Relaxed structures: HgZn4STe4

Films of HgZn4STe4 with (11-20) faces were cut to different thicknesses. Each has the bulk's composition, and bare surfaces. Indices refer to the conventional cell of the ordered crystal (R3m). The in-plane lattice was held at the bulk's, and all atoms relaxed.

HgZn4STe4 (R3m), relaxed in PBEsol:
{"group": "R3m", "cell": {"a": 4.253, "c": 52.353}, "sites": [["Hg", "3a", 0, 0, 0.4995], ["S", "3a", 0, 0, 0.7482], ["Te", "3a", 0, 0, 0.1424], ["Te", "3a", 0, 0, 0.3531], ["Te", "3a", 0, 0, 0.5521], ["Te", "3a", 0, 0, 0.9526], ["Zn", "3a", 0, 0, 0.0923], ["Zn", "3a", 0, 0, 0.3032], ["Zn", "3a", 0, 0, 0.704], ["Zn", "3a", 0, 0, 0.9026]]}

HgZn4STe4 (R3m), relaxed in r2SCAN+rVV10:
{"group": "R3m", "cell": {"a": 4.261, "c": 52.515}, "sites": [["Hg", "3a", 0, 0, 0.4996], ["S", "3a", 0, 0, 0.7481], ["Te", "3a", 0, 0, 0.1423], ["Te", "3a", 0, 0, 0.3531], ["Te", "3a", 0, 0, 0.5522], ["Te", "3a", 0, 0, 0.9526], ["Zn", "3a", 0, 0, 0.0924], ["Zn", "3a", 0, 0, 0.3032], ["Zn", "3a", 0, 0, 0.7039], ["Zn", "3a", 0, 0, 0.9026]]}

The (11-20) surface of HgZn4STe4 (R3m), 4.3 Å film, relaxed in HSE06:
20
Lattice="17.8068 -0.0067 0 -1.0396 7.3893 0 0 0 15.1265" pbc="T T F"
Te 9.784 2.658 6.058
Te 16.856 0.765 6.244
Te 2.19 3.803 6.235
Te 5.3 6.841 6.207
S 12.772 5.409 6.821
Hg 8.83 0.275 7.145
Zn 1.352 1.525 7.219
Zn 12.04 3.261 7.213
Zn 4.498 4.559 7.214
Zn 14.926 5.969 7.349
Zn 15.446 2.274 7.778
Zn 5.017 0.864 7.912
Zn 0.833 5.22 7.908
Zn 11.521 6.955 7.913
Hg 8.311 3.969 7.982
S 13.292 1.714 8.305
Te 2.71 0.108 8.891
Te 5.82 3.146 8.92
Te 16.336 4.459 8.883
Te 9.264 6.353 9.068

The (11-20) surface of HgZn4STe4 (R3m), 4.3 Å film, relaxed in PBEsol:
20
Lattice="17.6228 -0.0003 0 -1.0262 7.2944 0 0 0 15.1265" pbc="T T F"
Te 9.706 2.627 6.05
Te 16.678 0.768 6.246
Te 2.166 3.753 6.238
Te 5.244 6.742 6.211
S 12.643 5.349 6.798
Hg 8.742 0.272 7.159
Zn 1.331 1.508 7.232
Zn 11.925 3.224 7.221
Zn 4.443 4.496 7.232
Zn 14.768 5.907 7.355
Zn 15.281 2.259 7.771
Zn 4.956 0.849 7.895
Zn 0.818 5.156 7.894
Zn 11.412 6.871 7.906
Hg 8.229 3.919 7.967
S 13.156 1.702 8.328
Te 2.679 0.106 8.889
Te 5.758 3.095 8.916
Te 16.165 4.416 8.88
Te 9.193 6.274 9.077

The (11-20) surface of HgZn4STe4 (R3m), 4.3 Å film, relaxed in r2SCAN:
20
Lattice="17.7612 -0.0007 0 -1.0344 7.3528 0 0 0 15.1265" pbc="T T F"
Te 9.783 2.656 6.036
Te 2.183 3.778 6.243
Te 5.284 6.794 6.214
Te 16.811 0.766 6.252
S 12.743 5.394 6.833
Hg 8.813 0.281 7.158
Zn 1.342 1.516 7.226
Zn 12.012 3.257 7.212
Zn 4.478 4.529 7.224
Zn 14.883 5.952 7.36
Zn 15.401 2.275 7.766
Zn 4.995 0.852 7.902
Zn 0.825 5.193 7.9
Zn 11.495 6.933 7.914
Hg 8.296 3.957 7.968
S 13.26 1.717 8.293
Te 2.7 0.102 8.883
Te 5.801 3.118 8.912
Te 16.294 4.442 8.874
Te 9.266 6.332 9.091

The (11-20) surface of HgZn4STe4 (R3m), 4.3 Å film, relaxed in r2SCAN+rVV10:
20
Lattice="17.6774 0.0028 0 -1.0281 7.3078 0 0 0 15.1265" pbc="T T F"
Te 9.735 2.637 6.026
Te 16.735 0.762 6.243
Te 2.175 3.757 6.233
Te 5.26 6.762 6.206
S 12.681 5.365 6.816
Hg 8.771 0.278 7.169
Zn 1.338 1.506 7.229
Zn 11.952 3.237 7.213
Zn 4.458 4.508 7.226
Zn 14.816 5.914 7.361
Zn 15.33 2.26 7.765
Zn 4.972 0.854 7.901
Zn 0.824 5.16 7.898
Zn 11.438 6.89 7.914
Hg 8.257 3.932 7.957
S 13.195 1.711 8.31
Te 2.689 0.103 8.894
Te 5.774 3.108 8.92
Te 16.221 4.416 8.883
Te 9.221 6.291 9.1

The (11-20) surface of HgZn4STe4 (R3m), 6.4 Å film, relaxed in HSE06:
30
Lattice="17.8068 -0.0067 0 -1.0396 7.3893 0 0 0 17.2531" pbc="T T F"
Te 9.825 2.745 6.084
Te 16.568 1.051 6.305
Te 2.04 3.987 6.292
Te 5.094 6.979 6.266
Hg 8.753 0.285 6.713
S 12.703 5.428 6.7
Zn 1.228 1.599 6.918
Zn 4.501 4.532 6.931
Zn 14.876 6.037 6.978
Zn 12.191 3.201 7.085
Te 2.624 0.187 8.627
Zn 5.306 0.535 8.627
S 13.224 1.755 8.627
Zn 15.604 2.002 8.627
Te 5.927 3.15 8.627
Hg 8.849 3.519 8.627
Te 16.297 4.595 8.627
Zn 1.156 4.925 8.627
Te 9.234 6.311 8.627
Zn 11.866 6.526 8.627
Zn 12.191 3.201 10.168
Zn 1.228 1.599 10.335
Zn 4.501 4.532 10.322
Zn 14.876 6.037 10.275
Hg 8.753 0.285 10.54
S 12.703 5.428 10.553
Te 16.568 1.051 10.948
Te 2.04 3.987 10.961
Te 5.094 6.979 10.987
Te 9.825 2.745 11.169

The (11-20) surface of HgZn4STe4 (R3m), 6.4 Å film, relaxed in PBEsol:
30
Lattice="17.6228 -0.0003 0 -1.0262 7.2944 0 0 0 17.2531" pbc="T T F"
Te 9.741 2.727 6.086
Te 16.389 1.052 6.323
Te 2.023 3.933 6.311
Te 5.021 6.889 6.284
S 12.566 5.375 6.713
Hg 8.65 0.295 6.755
Zn 1.202 1.582 6.973
Zn 4.45 4.475 6.989
Zn 14.714 5.977 7.037
Zn 12.058 3.176 7.137
Te 2.603 0.164 8.627
Zn 5.249 0.507 8.627
S 13.1 1.717 8.627
Zn 15.453 1.969 8.627
Te 5.889 3.086 8.627
Hg 8.783 3.453 8.627
Te 16.144 4.529 8.627
Zn 1.157 4.839 8.627
Te 9.163 6.231 8.627
Zn 11.768 6.482 8.627
Zn 12.058 3.176 10.116
Zn 14.714 5.977 10.216
Zn 1.202 1.582 10.281
Zn 4.45 4.475 10.264
Hg 8.65 0.295 10.498
S 12.566 5.375 10.54
Te 16.389 1.052 10.93
Te 2.023 3.933 10.942
Te 5.021 6.889 10.969
Te 9.741 2.727 11.167

The (11-20) surface of HgZn4STe4 (R3m), 6.4 Å film, relaxed in r2SCAN:
30
Lattice="17.7612 -0.0007 0 -1.0344 7.3528 0 0 0 17.2531" pbc="T T F"
Te 9.83 2.738 6.064
Te 16.521 1.052 6.314
Te 2.037 3.957 6.303
Te 5.056 6.939 6.276
Hg 8.71 0.293 6.729
S 12.677 5.413 6.712
Zn 1.209 1.593 6.949
Zn 4.478 4.509 6.968
Zn 14.834 6.022 7.012
Zn 12.164 3.201 7.11
Te 2.61 0.177 8.627
Zn 5.279 0.536 8.627
S 13.199 1.75 8.627
Zn 15.567 1.995 8.627
Te 5.927 3.131 8.627
Hg 8.889 3.475 8.627
Te 16.261 4.574 8.627
Zn 1.155 4.89 8.627
Te 9.232 6.287 8.627
Zn 11.847 6.519 8.627
Zn 12.164 3.201 10.143
Zn 14.834 6.022 10.241
Zn 1.209 1.593 10.304
Zn 4.478 4.509 10.285
Hg 8.71 0.293 10.524
S 12.677 5.413 10.542
Te 16.521 1.052 10.939
Te 2.037 3.957 10.95
Te 5.056 6.939 10.977
Te 9.83 2.738 11.189

The (11-20) surface of HgZn4STe4 (R3m), 6.4 Å film, relaxed in r2SCAN+rVV10:
30
Lattice="17.6774 0.0028 0 -1.0281 7.3078 0 0 0 17.2531" pbc="T T F"
Te 9.779 2.72 6.06
Te 16.436 1.057 6.312
Te 2.03 3.94 6.302
Te 5.026 6.91 6.277
S 12.61 5.387 6.713
Hg 8.667 0.283 6.75
Zn 1.202 1.585 6.953
Zn 4.464 4.485 6.975
Zn 14.764 5.988 7.017
Zn 12.102 3.181 7.114
Te 2.599 0.178 8.627
Zn 5.256 0.535 8.627
S 13.137 1.733 8.627
Zn 15.5 1.98 8.627
Te 5.914 3.116 8.627
Hg 8.864 3.425 8.627
Te 16.19 4.549 8.627
Zn 1.16 4.855 8.627
Te 9.191 6.236 8.627
Zn 11.797 6.502 8.627
Zn 12.102 3.181 10.139
Zn 14.764 5.988 10.236
Zn 1.202 1.585 10.3
Zn 4.464 4.485 10.278
Hg 8.667 0.283 10.503
S 12.61 5.387 10.54
Te 16.436 1.057 10.941
Te 2.03 3.94 10.951
Te 5.026 6.91 10.976
Te 9.779 2.72 11.193

The (11-20) surface of HgZn4STe4 (R3m), 8.5 Å film, relaxed in HSE06:
40
Lattice="17.8068 -0.0067 0 -1.0396 7.3893 0 0 0 19.3796" pbc="T T F"
Te 9.923 2.683 5.925
Te 16.584 1.02 6.242
Te 1.98 4.006 6.222
Te 5.153 6.997 6.181
Hg 8.799 0.311 6.797
S 12.677 5.429 6.837
Zn 1.201 1.637 6.988
Zn 4.398 4.62 6.962
Zn 14.845 6.074 7.103
Zn 12.132 3.206 7.242
Hg 8.573 3.687 8.136
Zn 5.29 0.615 8.439
Zn 15.571 2.042 8.466
Zn 1.057 5.004 8.48
Te 5.803 3.23 8.649
Te 2.633 0.23 8.658
S 13.221 1.761 8.708
Te 16.229 4.618 8.726
Zn 11.83 6.613 8.651
Te 9.194 6.344 8.75
Te 9.714 2.65 10.63
Te 16.749 0.923 10.654
Zn 12.35 2.918 10.729
Te 2.113 3.925 10.722
S 12.702 5.455 10.672
Te 5.284 6.925 10.731
Zn 1.577 1.309 10.9
Zn 4.77 4.31 10.94
Zn 15.051 5.736 10.914
Hg 8.053 7.382 11.243
Zn 11.612 6.901 12.137
Zn 15.364 2.38 12.276
Zn 4.918 0.925 12.418
Zn 0.681 5.332 12.392
S 13.197 1.734 12.542
Hg 8.279 4.006 12.583
Te 16.064 4.715 13.137
Te 2.5 0.311 13.157
Te 5.673 3.302 13.199
Te 9.403 6.377 13.455

The (11-20) surface of HgZn4STe4 (R3m), 8.5 Å film, relaxed in PBEsol:
40
Lattice="17.6228 -0.0003 0 -1.0262 7.2944 0 0 0 19.3796" pbc="T T F"
Te 9.856 2.652 5.93
Te 5.089 6.915 6.216
Te 16.41 1.018 6.273
Te 1.95 3.96 6.253
Hg 8.703 0.326 6.858
S 12.535 5.373 6.87
Zn 1.178 1.625 7.048
Zn 4.334 4.574 7.022
Zn 14.678 6.017 7.168
Zn 12.004 3.173 7.297
Hg 8.49 3.626 8.129
Zn 5.236 0.598 8.463
Zn 15.42 2.009 8.486
Zn 1.05 4.93 8.501
Te 2.611 0.218 8.677
S 13.097 1.731 8.725
Te 5.744 3.183 8.664
Te 16.068 4.557 8.743
Zn 11.724 6.548 8.683
Te 9.114 6.262 8.787
Te 16.581 0.909 10.637
Te 9.628 2.614 10.593
Zn 12.237 2.901 10.697
Te 2.098 3.865 10.702
S 12.584 5.378 10.655
Te 5.231 6.83 10.715
Zn 1.563 1.282 10.879
Zn 4.723 4.245 10.916
Zn 14.906 5.657 10.894
Hg 7.977 7.273 11.251
Zn 11.491 6.82 12.083
Zn 15.191 2.37 12.211
Zn 0.665 5.272 12.331
Zn 4.847 0.927 12.358
S 13.048 1.726 12.51
Hg 8.189 3.973 12.522
Te 2.463 0.313 13.126
Te 15.897 4.665 13.106
Te 5.602 3.267 13.164
Te 9.343 6.3 13.45

The (11-20) surface of HgZn4STe4 (R3m), 8.5 Å film, relaxed in r2SCAN:
40
Lattice="17.7612 -0.0007 0 -1.0344 7.3528 0 0 0 19.3796" pbc="T T F"
Te 9.949 2.653 5.895
Te 1.966 3.987 6.24
Te 5.127 6.964 6.202
Te 16.54 1.018 6.259
Hg 8.773 0.314 6.836
S 12.645 5.409 6.862
Zn 1.185 1.635 7.016
Zn 4.366 4.606 6.993
Zn 14.796 6.059 7.138
Zn 12.109 3.196 7.264
Hg 8.555 3.686 8.065
Zn 5.273 0.614 8.454
Zn 15.536 2.028 8.479
Zn 1.053 4.976 8.493
Te 5.787 3.218 8.647
Te 2.625 0.228 8.661
S 13.199 1.751 8.71
Te 16.189 4.596 8.726
Zn 11.806 6.589 8.67
Te 9.185 6.316 8.792
Te 9.703 2.64 10.588
Te 16.706 0.92 10.653
Zn 12.324 2.913 10.71
Te 2.108 3.904 10.719
S 12.682 5.428 10.67
Te 5.27 6.894 10.732
Zn 1.57 1.3 10.886
Zn 4.756 4.291 10.926
Zn 15.019 5.705 10.901
Hg 9.072 0.009 11.315
Zn 11.591 6.873 12.115
Zn 15.314 2.382 12.241
Zn 4.883 0.929 12.386
Zn 0.668 5.312 12.363
S 13.162 1.733 12.518
Hg 8.255 3.99 12.544
Te 2.484 0.311 13.14
Te 16.022 4.694 13.121
Te 5.644 3.288 13.178
Te 9.432 6.329 13.485

The (11-20) surface of HgZn4STe4 (R3m), 8.5 Å film, relaxed in r2SCAN+rVV10:
40
Lattice="17.6774 0.0028 0 -1.0281 7.3078 0 0 0 19.3796" pbc="T T F"
Te 9.906 2.622 5.891
Te 1.955 3.97 6.24
Te 5.109 6.934 6.206
Te 16.46 1.019 6.259
Hg 8.736 0.306 6.884
S 12.575 5.384 6.865
Zn 1.18 1.628 7.03
Zn 4.343 4.588 7.006
Zn 14.724 6.026 7.15
Zn 12.044 3.177 7.274
Hg 8.509 3.661 8.04
Zn 5.253 0.614 8.456
Zn 15.468 2.013 8.48
Zn 1.052 4.944 8.494
Te 2.618 0.228 8.67
S 13.138 1.739 8.718
Te 5.763 3.205 8.655
Te 16.116 4.569 8.734
Zn 11.752 6.563 8.675
Te 9.143 6.265 8.826
Te 16.63 0.915 10.645
Te 9.657 2.611 10.554
Zn 12.267 2.909 10.705
Te 2.104 3.882 10.71
S 12.624 5.393 10.662
Te 5.249 6.859 10.725
Zn 1.566 1.29 10.885
Zn 4.739 4.268 10.924
Zn 14.953 5.667 10.9
Hg 9.023 0.007 11.34
Zn 11.53 6.831 12.105
Zn 15.238 2.372 12.23
Zn 0.666 5.282 12.35
Zn 4.857 0.934 12.373
S 13.089 1.73 12.515
Hg 8.222 3.96 12.496
Te 2.469 0.316 13.14
Te 15.946 4.673 13.121
Te 5.623 3.28 13.173
Te 9.392 6.276 13.489
